Relaxed structures: In2AlP3

Films of In2AlP3 with (010) faces were cut to different thicknesses. Each has the bulk's composition, and bare surfaces. Indices refer to the conventional cell of the ordered crystal (Cc). On the cubic axes of the simpler crystal in which Al and In aren't told apart, (010) is of the type {110}. The in-plane lattice was held at the bulk's, and all atoms relaxed.

In2AlP3 (Cc), relaxed in PBEsol (Quantum ESPRESSO):
{"group": "Cc", "cell": {"a": 7.014, "b": 12.165, "c": 7.012, "beta": 109.38}, "sites": [["Al", "4a", 0.4164, 0.4197, 0.9993], ["In", "4a", 0.4163, 0.084, 0.0002], ["In", "4a", 0.417, 0.254, 0.5], ["P", "4a", 0.031, 0.074, 0.8601], ["P", "4a", 0.0355, 0.2398, 0.3822], ["P", "4a", 0.0589, 0.4154, 0.8833]]}

The (010) surface of In2AlP3 (Cc), 6.1 Å film, relaxed in PBEsol (Quantum ESPRESSO):
12
Lattice="7.0122 0.0005 0 -2.3277 6.6167 0 0 0 17.2768" pbc="T T F"
P 3.273 2.924 6.352
P -1.265 6.417 6.352
In 5.485 3.98 6.939
Al 3.13 0.681 6.966
P 2.258 6.266 8.49
In 0.005 0.411 8.638
In 2.347 3.719 8.638
P -0.084 2.957 8.786
In 3.143 0.672 10.338
Al 5.472 3.989 10.311
P 3.405 3.109 10.925
P -1.397 6.232 10.924

The (010) surface of In2AlP3 (Cc), 12.2 Å film, relaxed in PBEsol (Quantum ESPRESSO):
24
Lattice="7.0122 0.0005 0 -2.3277 6.6167 0 0 0 23.3588" pbc="T T F"
P -1.301 6.444 6.311
P 3.222 2.96 6.364
Al 3.04 0.739 7.05
In 5.4 4.047 7.016
In -0.102 0.504 8.503
P 2.179 6.324 8.534
In 2.231 3.785 8.572
P -0.17 3.011 8.803
P -1.304 6.177 10.614
In 3.386 0.499 10.696
P 3.459 3.059 10.725
Al -1.279 3.807 10.752
P -0.047 3.059 12.634
Al 2.227 3.808 12.606
In -0.12 0.499 12.663
P 2.202 6.177 12.744
P 3.336 3.012 14.555
In -1.275 3.785 14.787
P -1.327 6.324 14.824
In 3.404 0.504 14.856
Al 6.546 0.739 16.309
In 1.893 4.046 16.343
P -0.285 2.959 16.995
P 2.205 6.445 17.048

The (010) surface of In2AlP3 (Cc), 18.2 Å film, relaxed in PBEsol (Quantum ESPRESSO):
36
Lattice="7.0122 0.0005 0 -2.3277 6.6167 0 0 0 29.4407" pbc="T T F"
P -1.33 6.466 6.313
P 3.192 2.98 6.37
Al 3.015 0.756 7.046
In 5.374 4.066 7.006
In -0.124 0.519 8.512
P 2.156 6.34 8.526
In 2.209 3.801 8.585
P -0.194 3.029 8.789
P -1.333 6.198 10.628
In 3.358 0.52 10.678
P 3.433 3.078 10.742
Al -1.306 3.827 10.73
P -0.058 3.065 12.593
Al 2.206 3.823 12.638
In -0.14 0.514 12.695
P 2.189 6.189 12.713
P 3.299 3.041 14.589
In -1.31 3.825 14.676
In 3.36 0.517 14.764
P -1.371 6.349 14.852
P -0.153 2.88 16.728
In 2.202 3.823 16.746
Al -0.136 0.514 16.802
P 2.285 6.373 16.847
Al 3.364 0.519 18.71
P -1.237 6.386 18.698
P 3.337 2.89 18.812
In -1.312 3.828 18.763
P 2.148 6.337 20.652
In -0.134 0.493 20.856
P -0.186 3.031 20.915
In 2.218 3.828 20.929
In 3.031 0.757 22.435
Al 5.357 4.065 22.395
P 3.34 3.158 23.128
P -1.478 6.288 23.071
